RbK2AuO (P4/mmm)

RbK2AuO was derived from K3AuO (Pm-3m) by replacing 33.3% of the K by Rb in an ordered pattern.

The geometry is from PBEsol (Quantum ESPRESSO, 45 Ry cutoff) under symmetry constraints. Single-point runs followed with the hybrid HSE06@PBE (GPAW). Values from the machine-learned potential MACE-MPA-0 and LAK (VASP) follow a separate relaxation.

Computing times, on virtual CPUs of a shared server
Method | k-points | One run
PBEsol (Quantum ESPRESSO) | 5×5×5 | 3.6 min on 1 CPU
LAK (VASP) | 5×5×5 | not given
HSE06@PBE (GPAW) | 3×3×3 | not given
MACE-MPA-0 | n/a | under 1 s on 1 CPU
One run is the wall time to compute the 5-atom cell from scratch, at fixed geometry with those k-points, plus any analysis of its bands, orbitals and charges, which differs between methods.

The HSE06@PBE k-mesh misses a band edge, which was reached by a step of 0.47 eV along the PBEsol bands.

data_RbK2AuO
_symmetry_space_group_name_H-M 'P4/mmm'
_symmetry_Int_Tables_number 123
_cell_length_a 5.179
_cell_length_b 5.179
_cell_length_c 5.483
_cell_angle_alpha 90
_cell_angle_beta 90
_cell_angle_gamma 90
loop_
_atom_site_label
_atom_site_fract_x
_atom_site_fract_y
_atom_site_fract_z
O1 0.5 0.5 0.5
Rb1 0.5 0.5 0
K1 0 0.5 0.5
Au1 0 0 0

At 0 K, PBEsol finds no imaginary vibration at the zone centre, though MACE-MPA-0 finds it unstable, with imaginary vibration in a supercell of 40 atoms (down to 45i cm⁻¹).

Property | PBEsol | HSE06@PBE | MACE-MPA-0 | LAK
Band gap (eV) | 0.23 | 1.56 | n/a | 0.42
Formation energy (eV/atom) | −0.665 | n/a | −0.778 | −0.987
Volume per atom (Å³) | 29.41 | n/a | 30.93 | 30.67
Bulk modulus (GPa) | 21 | n/a | 16 | n/a
Harmonic-mean electron mass (m_e) | n/a | n/a | n/a | 0.383
Shear modulus (GPa) | 12 | n/a | 10 | n/a